Relaxed structures: TiRuO4

Films of TiRuO4 with (100) faces were cut to different thicknesses. Each has the bulk's composition, and bare surfaces. Indices refer to the conventional cell of the ordered crystal (Cmmm). On the tetragonal axes of the simpler crystal in which Ti and Ru aren't told apart, (100) is of the type {110}. The in-plane lattice was held at the bulk's, and all atoms relaxed.

TiRuO4 (Cmmm), spin-polarized, relaxed in PBEsol (Quantum ESPRESSO):
{"group": "Cmmm", "cell": {"a": 6.476, "b": 6.583, "c": 2.94}, "sites": [["O", "4h", 0.1954, 0, 0.5], ["O", "4i", 0, 0.3013, 0], ["Ru", "2c", 0, 0.5, 0.5], ["Ti", "2a", 0, 0, 0]]}

The (100) surface of TiRuO4 (Cmmm), 6.5 Å film, spin-polarized, relaxed in PBEsol (Quantum ESPRESSO):
12
Lattice="2.9395 0 0 0 6.5842 0 0 0 18.7707" pbc="T T F"
O 1.47 3.292 6.415
Ti 0 3.292 7.485
O 0 1.256 7.727
O 0 5.328 7.727
Ru 1.47 0 8
O 1.47 3.292 8.93
O 1.47 0 9.841
Ru 1.47 3.292 10.771
O 0 2.036 11.044
O 0 4.548 11.044
Ti 0 0 11.285
O 1.47 0 12.355

The (100) surface of TiRuO4 (Cmmm), 9.7 Å film, spin-polarized, relaxed in PBEsol (Quantum ESPRESSO):
18
Lattice="2.9395 0 0 0 6.5842 0 0 0 22.0083" pbc="T T F"
O 1.47 3.292 6.555
Ti 0 3.292 7.635
O 0 1.239 7.652
O 0 5.345 7.652
Ru 1.47 0 7.842
O 1.47 3.292 9.073
O 1.47 0 9.729
Ti 0 0 11.004
O 0 1.955 11.004
Ru 1.47 3.292 11.004
O 0 4.629 11.004
O 1.47 0 12.279
O 1.47 3.292 12.936
Ru 1.47 0 14.166
O 0 1.239 14.357
Ti 0 3.292 14.374
O 0 5.345 14.357
O 1.47 3.292 15.454
